Relaxed structures: CoPtGeSi

Films of CoPtGeSi with (100) faces were cut to different thicknesses. Each has the bulk's composition, and bare surfaces. Indices refer to the conventional cell of the ordered crystal (P21). The in-plane lattice was held at the bulk's, and all atoms relaxed.

The (100) surface of CoPtGeSi (P21), 4.8 Å film, relaxed in PBEsol (VASP):
8
Lattice="4.9225 0 0 0 4.5423 0 0 0 16.2218" pbc="T T F"
Ge 0.249 0.656 6.549
Pt 2.8 1.631 6.773
Si 2.53 3.881 7.314
Co 0.38 2.916 7.416
Co 1.195 0.645 8.805
Si 3.968 1.61 8.908
Pt 3.698 3.902 9.449
Ge 1.327 2.927 9.673

The (100) surface of CoPtGeSi (P21), 9.5 Å film, relaxed in PBEsol (VASP):
16
Lattice="4.9225 0 0 0 4.5423 0 0 0 20.9841" pbc="T T F"
Ge 0.514 0.671 6.554
Pt 2.959 1.636 6.792
Si 2.888 3.888 7.363
Co 0.532 2.947 7.54
Si 4.161 1.561 8.835
Co 1.477 0.65 8.934
Ge 1.529 2.922 9.676
Pt 3.958 3.893 9.698
Ge 0.835 0.651 11.308
Pt 3.328 1.622 11.286
Co 0.887 2.921 12.05
Si 3.125 3.832 12.149
Co 1.832 0.676 13.444
Si 4.398 1.617 13.621
Pt 4.327 3.907 14.192
Ge 1.849 2.942 14.43

The (100) surface of CoPtGeSi (P21), 14.3 Å film, relaxed in PBEsol (VASP):
24
Lattice="4.9225 0 0 0 4.5423 0 0 0 25.7463" pbc="T T F"
Ge 0.585 0.685 6.534
Pt 3.052 1.648 6.77
Si 2.865 3.905 7.343
Co 0.668 2.958 7.536
Si 4.275 1.58 8.798
Co 1.511 0.642 8.973
Pt 4.009 3.908 9.582
Ge 1.608 2.918 9.753
Pt 3.521 1.654 11.247
Ge 1.087 0.612 11.354
Si 3.626 3.866 12.144
Co 0.927 2.877 12.285
Co 2.224 0.606 13.462
Si 4.449 1.595 13.603
Ge 2.065 2.883 14.392
Pt 4.553 3.926 14.499
Ge 1.544 0.647 15.993
Pt 4.065 1.637 16.164
Co 1.641 2.913 16.774
Si 3.799 3.851 16.948
Co 2.483 0.687 18.21
Si 0.287 1.633 18.403
Pt 0.099 3.919 18.976
Ge 2.567 2.956 19.212
